CaIrS3 (Cmcm)

CaIrS3 was modelled from CaIrO3 (Cmcm) by replacing O by S.

We optimised the atoms and lattice with plane-wave PBE in VASP, keeping the symmetry. For comparison we relaxed it with the machine-learned potential SevenNet-l3i5.

Computing times, on virtual CPUs of a shared server
Method | k-points | Work | Runs | Total CPU time
PBE (VASP) | 11×11×5 | 5 cells of 10 atoms, relaxed | 50 | 21 h
r2SCAN (VASP) | 11×11×5 | 3 cells of 10 atoms, fixed geometry | 9 | 7.8 h
SevenNet-l3i5 | n/a | 5 cells of 10 atoms, relaxed, some with phonons and elastic constants | 265 | 10 min
This crystal was computed as one of a series. A total includes any relaxation, mostly from another method's geometry, and further runs for band edges, spin states, other properties or references, whose cells and meshes can differ.

The formation energy's elemental references include the S8 molecule.

Property | Method and value
Formation energy (eV/atom) | PBE gives −0.897, SevenNet-l3i5 gives −0.877
Volume per atom (Å³) | PBE gives 18.87, SevenNet-l3i5 gives 19.01
Bulk modulus (GPa) | SevenNet-l3i5 gives 86

It has no band gap in PBE, and the states at the Fermi level are mainly S p and Ir d.

At 0 K, SevenNet-l3i5 finds no imaginary vibration in a supercell of 80 atoms.

data_CaIrS3
_symmetry_space_group_name_H-M 'Cmcm'
_symmetry_Int_Tables_number 63
_cell_length_a 3.692
_cell_length_b 11.597
_cell_length_c 8.812
_cell_angle_alpha 90
_cell_angle_beta 90
_cell_angle_gamma 90
loop_
_atom_site_label
_atom_site_fract_x
_atom_site_fract_y
_atom_site_fract_z
S1 0 0.1298 0.5396
S2 0 0.5749 0.25
Ca1 0 0.2672 0.25
Ir1 0 0.5 0